Crystal record: TaNb2CN2 (C2)

The starting structure is that of NbN (P-6m2), with 1/3 of the Nb replaced by Ta and 1/3 of the N replaced by C in one ordered arrangement.

How was it computed?
LDA: plane-wave DFT (VASP), gave the structure
PET-OMat-S: machine-learned potential, relaxed for itself

Computing times, on virtual CPUs of a shared server
Method | k-points | One run
LDA (VASP) | 9×9×9 | 3.1 min on 1 CPU
SCAN (VASP) | 9×9×9 | 3 min on 4 CPUs
PET-OMat-S | n/a | under 1 s on 1 CPU
One run is the wall time to compute the 6-atom cell from scratch, at fixed geometry with those k-points, plus any analysis of its bands, orbitals and charges, which differs between methods.

The density of states is a broadened average over interpolated bands, and can be 20% or more from the value at the Fermi level itself. The formation energy's elemental references include diamond-cubic C. A review of the runs doubts the density of states from LDA (VASP) and SCAN (VASP), as the k-mesh, or the interpolation on it, may be too coarse.

Where are the atoms?
The crystal is monoclinic (C2). Its primitive cell in extended XYZ format, in Å:
6
Lattice="0.904 -2.5522 3.0651 0.904 2.5522 3.0651 -4.0947 0 0" pbc="T T T"
C 0.904 2.544 3.065
N -0.163 0.004 4.097
N -2.124 0.004 2.033
Nb -0.079 -0.849 2.048
Nb -2.207 -0.849 4.082
Ta -1.143 1.699 3.065

What does the calculation predict?
Method | Formation energy (eV/atom) | Volume per atom (Å³) | Bulk modulus (GPa) | Density of states at E_F (states/eV per atom)
LDA | −1.161 | 10.68 | n/a | 0.42
PET-OMat-S | −0.906 | 11.24 | 307 | n/a

It has no band gap in LDA, and the states at the Fermi level are mainly Nb d and Ta d.

What is known of its stability?
At 0 K, PET-OMat-S finds no imaginary vibration in a supercell of 48 atoms.